Tetragonal HfTiRhAu3 from first principles

This crystal was derived from Hf2RhAu3 (P4mm) by making a 1 + 1 superlattice of Hf and Ti (001) planes.

How was it computed?
The geometry is from r2SCAN (VASP, 450 eV cutoff) under symmetry constraints. Single-point runs followed with rev-vdW-DF2 (VASP) and all-electron LDA (FLEUR). Values from the machine-learned potential PET-OMat-S follow a separate relaxation.

Computing times, on virtual CPUs of a shared AMD EPYC server
Method | k-points | One run
r2SCAN (VASP) | 11×11×5 | not given
r2SCAN (GPAW) | 11×11×5 | 1.8 min on 6 CPUs
rev-vdW-DF2 (VASP) | 11×11×5 | not given
LDA (FLEUR) | 11×11×5 | not given
rMS-RPBEl (VASP) | 11×11×5 | not given
r2SCAN+rVV10 (VASP) | 11×11×5 | not given
PET-OMat-S | n/a | under 1 s on 1 CPU
PBEsol+DMFT (w2dynamics) | 12×12×6 | not given
One run is the wall time to compute the 6-atom cell from scratch, at fixed geometry with those k-points, plus any analysis of its bands, orbitals and charges, which differs between methods. DMFT's k-points and times are for primitive cells, which can have fewer atoms, and one run covers its bands and all the iterations of its loop.

The density of states is a broadened average over interpolated bands, and can be 20% or more from the value at the Fermi level itself.

Where are the atoms?
{"space_group": "P4mm (No. 99)", "abc_angstrom": [3.435, 3.435, 8.635], "angles": [90, 90, 90], "sites": [["Rh", "1a", 0, 0, 0.3288], ["Ti", "1a", 0, 0, 0.0009], ["Hf", "1b", 0.5, 0.5, 0.4799], ["Au", "1a", 0, 0, 0.6601], ["Au", "1b", 0.5, 0.5, 0.1535], ["Au", "1b", 0.5, 0.5, 0.8347]]}

What does the calculation predict?
Formation energy (eV/atom): r2SCAN gives −0.656, PET-OMat-S gives −0.623
Volume per atom (Å³): r2SCAN gives 16.98, PET-OMat-S gives 17.31
Bulk modulus (GPa): PET-OMat-S gives 159
Density of states within 0.4 eV of E_F (states/eV per atom): r2SCAN gives 0.57, rev-vdW-DF2 gives 0.63, LDA gives 0.62

It has no band gap in r2SCAN, and the states at the Fermi level are mainly Ti d and Rh d. Dynamical mean-field theory (PBEsol+DMFT in w2dynamics; U = 4.5 eV and J = 0.67 eV on Rh d; U = 3.7 eV and J = 0.57 eV on Ti d) describes the paramagnet at 600 K. Such results depend on U and J. The paramagnet is a Fermi liquid. It has a mass enhancement of 1.2 and no large unscreened d moment.

What is known of its stability?
At 0 K, PET-OMat-S finds no imaginary vibration in a supercell of 24 atoms.